Crystal record: Au5SiSb (P4/mmm)

The starting structure is a calculated one from the Alexandria database (agm002188201).

Our DFT code relaxed the cell in PBEsol, with our DFT code's soft PAW datasets, plane waves to 420 eV, Gaussian smearing of 0.1 eV. A copy was also relaxed with the machine-learned potential MACE-MPA-0 and r2SCAN (our DFT code).

Computing times, on virtual CPUs of a shared AMD EPYC server
Method | k-points | One run
PBEsol (our DFT code) | 8×8×5 | 28 s on 1 CPU
r2SCAN (our DFT code) | 8×8×5 | 47 s on 1 CPU
HSE06 (our DFT code) | 7×7×4 | 52 s on 4 CPUs
MACE-MPA-0 | n/a | under 1 s on 1 CPU
One run is the wall time to compute the 7-atom cell from scratch, at fixed geometry with those k-points, plus any analysis of its bands, orbitals and charges, which differs between methods.

The resistivity is only the part that phonons cause in a perfect, ordered crystal, by the Boltzmann equation with harmonic phonons and no thermal expansion. In tests, half of 74 compounds measured 1.1 to 2 times r2SCAN's value, or 1.2 to 2.1 times PBEsol's, in part from their defects. A quarter measured more, carbides often several times as much, and a few about a third less than was computed. Spin-orbit coupling is left out, and can matter with Au: in tests with Ta, W, Re, Ir and Pt, leaving it out put the resistivity 4 to 36% low. The mean over directions is the inverse of the mean conductivity, and is near a polycrystal's value.

The crystal is tetragonal (P4/mmm). Its primitive cell in extended XYZ format, in Å:
7
Lattice="4.295 0 0 0 4.295 0 0 0 6.9558" pbc="T T T"
Si 0 0 3.478
Sb 2.148 2.148 0
Au 0 0 0
Au 0 2.148 2.063
Au 0 2.148 4.893
Au 2.148 0 2.063
Au 2.148 0 4.893

Property | PBEsol | MACE-MPA-0 | r2SCAN
Formation energy (eV/atom) | −0.016 | 0.022 | 0.060
Volume per atom (Å³) | 18.33 | 19.29 | 18.81
Resistivity from phonons at 300 K (mean over directions), in μΩ cm | 20.0 | n/a | 26.1
Bulk modulus (GPa) | 135 | 102 | n/a

It has no band gap in PBEsol. It has none in HSE06 either. VdW-DF2 in the program VASP disagrees on the volume per atom, giving 21.98 Å³.

At 0 K, PBEsol finds no imaginary vibration in a supercell of 126 atoms.